Relaxed structures: GdPdTl

Films of GdPdTl with (10-10) faces were cut to different thicknesses. Each has the bulk's composition, and bare surfaces. The in-plane lattice was held at the bulk's, and all atoms relaxed.

GdPdTl (P-62m), spin-polarized, relaxed in PBEsol:
{"group": "P-62m", "cell": {"a": 7.706, "c": 3.844}, "sites": [["Gd", "3f", 0, 0.4049, 0], ["Pd", "1a", 0, 0, 0], ["Pd", "2d", "1/3", "2/3", 0.5], ["Tl", "3g", 0, 0.7361, 0.5]]}

GdPdTl (P-62m), spin-polarized, relaxed in r2SCAN:
{"group": "P-62m", "cell": {"a": 7.804, "c": 3.859}, "sites": [["Gd", "3f", 0, 0.4035, 0], ["Pd", "1a", 0, 0, 0], ["Pd", "2d", "1/3", "2/3", 0.5], ["Tl", "3g", 0, 0.7354, 0.5]]}

The (10-10) surface of GdPdTl (P-62m), 6.7 Å film, spin-polarized, relaxed in PBEsol:
9
Lattice="7.7053 0 0 0 3.8444 0 0 0 18.4047" pbc="T T F"
Gd 5.496 0 6.735
Tl 2.813 1.922 7.166
Pd 7.695 1.922 7.171
Gd 0.773 0 9.202
Pd 3.793 0 9.202
Tl 5.804 1.922 9.202
Tl 2.813 1.922 11.239
Pd 7.695 1.922 11.234
Gd 5.496 0 11.67

The (10-10) surface of GdPdTl (P-62m), 6.7 Å film, spin-polarized, relaxed in r2SCAN:
9
Lattice="7.8037 0 0 0 3.858 0 0 0 18.4047" pbc="T T F"
Gd 5.577 0 6.701
Pd 0 1.929 7.13
Tl 2.83 1.929 7.116
Gd 0.802 0 9.202
Pd 3.824 0 9.202
Tl 5.872 1.929 9.202
Pd 0 1.929 11.275
Tl 2.83 1.929 11.289
Gd 5.577 0 11.704

The (10-10) surface of GdPdTl (P-62m), 13.3 Å film, spin-polarized, relaxed in PBEsol:
18
Lattice="7.7053 0 0 0 3.8444 0 0 0 25.0781" pbc="T T F"
Gd 5.458 0 6.784
Tl 2.765 1.922 7.058
Pd 7.644 1.922 7.162
Pd 3.821 0 9.115
Gd 0.762 0 9.184
Tl 5.85 1.922 9.342
Tl 2.885 1.922 10.925
Pd 0.048 1.922 11.427
Gd 5.441 0 11.964
Gd 1.589 0 13.114
Pd 3.9 1.922 13.651
Tl 6.738 1.922 14.154
Tl 1.997 1.922 15.736
Gd 4.614 0 15.894
Pd 7.674 0 15.963
Pd 3.791 1.922 17.916
Tl 6.617 1.922 18.02
Gd 1.606 0 18.294

The (10-10) surface of GdPdTl (P-62m), 13.3 Å film, spin-polarized, relaxed in r2SCAN:
18
Lattice="7.8037 0 0 0 3.858 0 0 0 25.0781" pbc="T T F"
Gd 5.514 0 6.73
Tl 2.794 1.929 7.006
Pd 7.745 1.929 7.089
Gd 0.784 0 9.139
Pd 3.881 0 9.102
Tl 5.936 1.929 9.297
Tl 2.911 1.929 10.915
Pd 0.047 1.929 11.411
Gd 5.505 0 11.945
Gd 1.603 0 13.133
Pd 3.949 1.929 13.667
Tl 6.813 1.929 14.163
Tl 2.034 1.929 15.781
Gd 4.686 0 15.939
Pd 7.783 0 15.976
Pd 3.843 1.929 17.989
Tl 6.696 1.929 18.072
Gd 1.612 0 18.348

The (10-10) surface of GdPdTl (P-62m), 20.0 Å film, spin-polarized, relaxed in PBEsol:
27
Lattice="7.7053 0 0 0 3.8444 0 0 0 31.7515" pbc="T T F"
Gd 5.445 0 6.788
Tl 2.751 1.922 7.066
Pd 7.629 1.922 7.164
Pd 3.806 0 9.122
Gd 0.746 0 9.193
Tl 5.836 1.922 9.343
Tl 2.857 1.922 10.931
Pd 0.035 1.922 11.425
Gd 5.425 0 11.957
Gd 1.588 0 13.17
Pd 3.883 1.922 13.655
Tl 6.731 1.922 14.116
Pd 0.028 0 15.876
Gd 4.615 0 15.876
Tl 2.058 1.922 15.876
Tl 6.731 1.922 17.636
Pd 3.883 1.922 18.096
Gd 1.588 0 18.581
Gd 5.425 0 19.795
Pd 0.035 1.922 20.326
Tl 2.857 1.922 20.82
Tl 5.836 1.922 22.408
Gd 0.746 0 22.559
Pd 3.806 0 22.63
Pd 7.629 1.922 24.588
Tl 2.751 1.922 24.685
Gd 5.445 0 24.963

The (10-10) surface of GdPdTl (P-62m), 20.0 Å film, spin-polarized, relaxed in r2SCAN:
27
Lattice="7.8037 0 0 0 3.858 0 0 0 31.7515" pbc="T T F"
Gd 5.508 0 6.681
Tl 2.788 1.929 6.968
Pd 7.738 1.929 7.042
Gd 0.766 0 9.103
Pd 3.865 0 9.069
Tl 5.922 1.929 9.248
Tl 2.876 1.929 10.876
Pd 0.026 1.929 11.368
Gd 5.481 0 11.895
Gd 1.604 0 13.142
Pd 3.931 1.929 13.625
Tl 6.815 1.929 14.086
Pd 0.028 0 15.876
Gd 4.688 0 15.876
Tl 2.089 1.929 15.876
Tl 6.815 1.929 17.666
Pd 3.931 1.929 18.127
Gd 1.604 0 18.609
Gd 5.481 0 19.856
Pd 0.026 1.929 20.383
Tl 2.876 1.929 20.876
Tl 5.922 1.929 22.504
Gd 0.766 0 22.648
Pd 3.865 0 22.683
Pd 7.738 1.929 24.71
Tl 2.788 1.929 24.783
Gd 5.508 0 25.071
